Relaxed structures: Cs4SrSn3Se9

One point defect at a time was put into Cs4SrSn3Se9: Cs vacancy (8-fold site); O interstitial. The perfect cell has 34 atoms. Its lattice was held, and the atoms relaxed.

Cs4SrSn3Se9 (R3), relaxed in r2SCAN:
{"group": "R3", "cell": {"a": 14.762, "c": 9.815}, "sites": [["Cs", "3a", 0, 0, 0.0001], ["Cs", "9b", 0.1127, 0.7725, 0.0114], ["Se", "9b", 0.0562, 0.1727, 0.3145], ["Se", "9b", 0.096, 0.358, 0.6754], ["Se", "9b", 0.1735, 0.7016, 0.3747], ["Sn", "9b", 0.1087, 0.3473, 0.4146], ["Sr", "3a", 0, 0, 0.5376]]}

Cs4SrSn3Se9 (R3), relaxed in PBEsol:
{"group": "R3", "cell": {"a": 14.471, "c": 9.69}, "sites": [["Cs", "3a", 0, 0, 0.9954], ["Cs", "9b", 0.1136, 0.7729, 0.0141], ["Se", "9b", 0.0548, 0.1696, 0.3097], ["Se", "9b", 0.0992, 0.3582, 0.6789], ["Se", "9b", 0.1668, 0.6944, 0.3745], ["Sn", "9b", 0.1108, 0.3475, 0.4147], ["Sr", "3a", 0, 0, 0.5387]]}

A neutral Cs vacancy (8-fold site) in Cs4SrSn3Se9 (R3), 34-atom cell, spin-polarized, relaxed in r2SCAN:
33
Lattice="7.3808 -4.2613 6.5436 -7.3808 -4.2613 6.5436 0 -8.5226 -6.5436" pbc="T T T"
Se 2.115 -9.254 -3.498
Se -1.651 -9.948 -3.439
Se -0.391 -6.276 -3.425
Sr 0.085 -8.473 -1.244
Se -3.38 -11.837 0.077
Se 4.538 -9.803 0.07
Se -1.184 -3.862 0.107
Se -2.581 -7.968 0.269
Se 0.88 -11.035 0.387
Se 1.694 -6.55 0.579
Sn -1.01 -12.625 0.771
Sn 4.039 -7.362 0.829
Sn -3.036 -5.573 0.754
Se -1.189 -12.531 3.339
Cs -0.502 -8.716 3.261
Se -2.795 -5.431 3.318
Cs 3.249 -11.38 3.392
Se 4.053 -7.685 3.39
Cs 0.847 -4.252 3.388
Se 4.718 -3.809 3.629
Se 1.727 -14.932 3.652
Se -6.465 -6.64 3.702
Sn -3.053 -14.161 4.044
Sn 6.467 -8.276 4.095
Sn -3.348 -3.01 4.069
Se -0.48 -6.327 6.312
Se 2.131 -9.177 6.354
Cs -4.056 -7.397 6.432
Cs 0.036 -16.987 6.53
Se -1.565 -10.157 6.459
Cs 3.187 -5.653 6.637
Cs 1.114 -12.769 6.908
Sr -0.004 -8.461 8.549

A neutral Cs vacancy (8-fold site) in Cs4SrSn3Se9 (R3), 34-atom cell, spin-polarized, relaxed in PBEsol:
33
Lattice="7.2355 -4.1774 6.4603 -7.2355 -4.1774 6.4603 0 -8.3548 -6.4603" pbc="T T T"
Se 2.027 -9.066 -3.53
Se -1.572 -9.727 -3.436
Se -0.407 -6.199 -3.435
Sr 0.111 -8.295 -1.228
Se -3.32 -11.552 0.117
Se 4.391 -9.639 0.092
Se -1.12 -3.782 0.137
Se -2.564 -7.898 0.25
Se 0.97 -10.814 0.383
Se 1.602 -6.324 0.575
Sn -2.985 -5.49 0.742
Sn -0.95 -12.382 0.758
Sn 3.937 -7.181 0.824
Cs -0.502 -8.564 3.175
Se -1.093 -12.34 3.33
Se -2.777 -5.364 3.311
Cs 3.218 -11.134 3.373
Se 3.947 -7.479 3.387
Cs 0.815 -4.16 3.376
Se 1.643 -14.541 3.615
Se 4.577 -3.835 3.594
Se -6.236 -6.508 3.651
Sn -3.027 -13.92 3.978
Sn 6.368 -8.117 4.037
Sn -3.291 -2.921 4.02
Se 2.045 -8.982 6.235
Se -0.459 -6.252 6.182
Se -1.489 -9.938 6.342
Cs 0.019 -16.651 6.4
Cs -3.966 -7.232 6.401
Cs 3.131 -5.554 6.586
Cs 1.072 -12.514 6.841
Sr -0.007 -8.285 8.471

A neutral O interstitial in Cs4SrSn3Se9 (R3), 34-atom cell, relaxed in r2SCAN:
35
Lattice="7.3808 -4.2613 6.5436 -7.3808 -4.2613 6.5436 0 -8.5226 -6.5436" pbc="T T T"
Se -1.727 -10.097 -3.47
Se 2.113 -9.271 -3.468
Se -0.502 -6.367 -3.461
Sr -0.03 -8.578 -1.28
Se 4.537 -9.782 0.072
Se -1.274 -4.003 0.06
Se -3.328 -11.95 0.164
Se 0.918 -11.091 0.367
Se -2.663 -8.144 0.377
Se 1.645 -6.529 0.38
Sn -3.111 -5.712 0.729
Sn -0.905 -12.732 0.815
Sn 3.976 -7.336 0.774
Cs -0.037 -8.621 3.223
Cs 3.257 -11.56 3.341
Se 3.956 -7.689 3.326
Se -2.849 -5.6 3.301
Cs 0.859 -4.243 3.34
Se -1.209 -12.547 3.365
Cs -4.232 -9.998 3.386
Se 4.759 -3.848 3.634
Se -6.549 -6.758 3.654
Sn 6.358 -8.382 4.041
Se 1.704 -15.116 4.056
Sn -3.082 -14.222 4.06
Sn -3.245 -3.199 4.169
Se -0.601 -6.366 6.166
Se -1.748 -10.014 6.346
Se 2.086 -9.335 6.273
Cs -4.123 -7.211 6.638
Cs 3.086 -5.802 6.577
Cs 7.183 -4.433 6.586
Cs 0.746 -12.663 6.765
Sr 0.036 -8.4 8.49
O 1.378 -6.428 8.87

A neutral O interstitial in Cs4SrSn3Se9 (R3), 34-atom cell, relaxed in PBEsol:
35
Lattice="7.2355 -4.1774 6.4603 -7.2355 -4.1774 6.4603 0 -8.3548 -6.4603" pbc="T T T"
Se -1.658 -9.879 -3.469
Se 2.034 -9.067 -3.467
Se -0.493 -6.287 -3.462
Sr -0.032 -8.414 -1.248
Se 4.428 -9.628 0.109
Se -1.201 -3.931 0.093
Se -3.275 -11.686 0.204
Se 1.009 -10.868 0.362
Se -2.658 -8.083 0.372
Se 1.556 -6.317 0.372
Sn -3.06 -5.634 0.724
Sn -0.839 -12.488 0.826
Sn 3.879 -7.168 0.765
Cs -0.032 -8.454 3.137
Cs 3.206 -11.333 3.325
Se 3.845 -7.511 3.317
Se -2.784 -5.543 3.295
Cs 0.84 -4.15 3.326
Se -1.164 -12.259 3.37
Cs -4.159 -9.8 3.368
Se -6.33 -6.622 3.603
Se 4.63 -3.847 3.579
Se 1.624 -14.756 3.993
Sn -3.033 -13.958 4.012
Sn 6.255 -8.22 3.99
Sn -3.182 -3.126 4.124
Se -0.597 -6.281 6.047
Se 2.012 -9.135 6.149
Se -1.683 -9.791 6.221
Cs 3.041 -5.701 6.498
Cs 7.047 -4.359 6.455
Cs -4.036 -7.061 6.579
Cs 0.719 -12.411 6.695
Sr 0.033 -8.24 8.388
O 1.294 -6.233 8.72
